Monoclinic La4SiGeBr4 from first principles

La4SiGeBr4 was modelled from La2SiBr2 (R-3m) by replacing 50% of the Si by Ge in an ordered pattern.

Structure relaxed by rev-vdW-DF2 in the program VASP. Also run on that structure: the hybrid HSE06+D3(BJ) (VASP) and PBEsol+D3(BJ)+SOC (GPAW). Relaxed separately: the machine-learned potential MACE-MPA-0+D3(BJ).

Computing times, on virtual CPUs of a shared Intel Xeon server
Method | k-points | One run
rev-vdW-DF2 (VASP) | 6×3×3 | not given
PBEsol+D3(BJ)+SOC (GPAW) | 6×3×3 | 12 min on 2 CPUs
r2SCAN+D3(BJ) (VASP) | 6×3×3 | not given
HSE06+D3(BJ) (VASP) | 3×2×2 | not given
HSE12 (VASP) | 3×2×2 | not given
MACE-MPA-0+D3(BJ) | n/a | under 1 s on 1 CPU
One run is the wall time to compute the 10-atom cell from scratch, at fixed geometry with those k-points, plus any analysis of its bands, orbitals and charges, which differs between methods.

The formation energy's elemental references include the Br2 molecule.

Monoclinic, P2/m (No. 10), with a = 7.583 Å, b = 4.389 Å, c = 10.256 Å, β = 104.2°
Ge 1a (0, 0, 0)
Si 1e (1/2, 1/2, 0)
Br 2m (0.217, 0, 0.6502), 2n (0.283, 1/2, 0.3493)
La 2n (0.110, 1/2, 0.8284), 2m (0.391, 0, 0.1713)

Property | Method and value
Band gap (eV) | rev-vdW-DF2 gives 0.34, HSE06+D3(BJ) gives 0.65, PBEsol+D3(BJ)+SOC gives 0.25
Formation energy (eV/atom) | rev-vdW-DF2 gives −1.636, MACE-MPA-0+D3(BJ) gives −1.642
Volume per atom (Å³) | rev-vdW-DF2 gives 33.09, MACE-MPA-0+D3(BJ) gives 33.82
Bulk modulus (GPa) | rev-vdW-DF2 gives 25, MACE-MPA-0+D3(BJ) gives 21
Shear modulus (GPa) | rev-vdW-DF2 gives 14, MACE-MPA-0+D3(BJ) gives 10

In rev-vdW-DF2 the gap is direct in this ordered cell; the conduction edge is mainly La d.

At 0 K, rev-vdW-DF2 finds no imaginary vibration at the zone centre.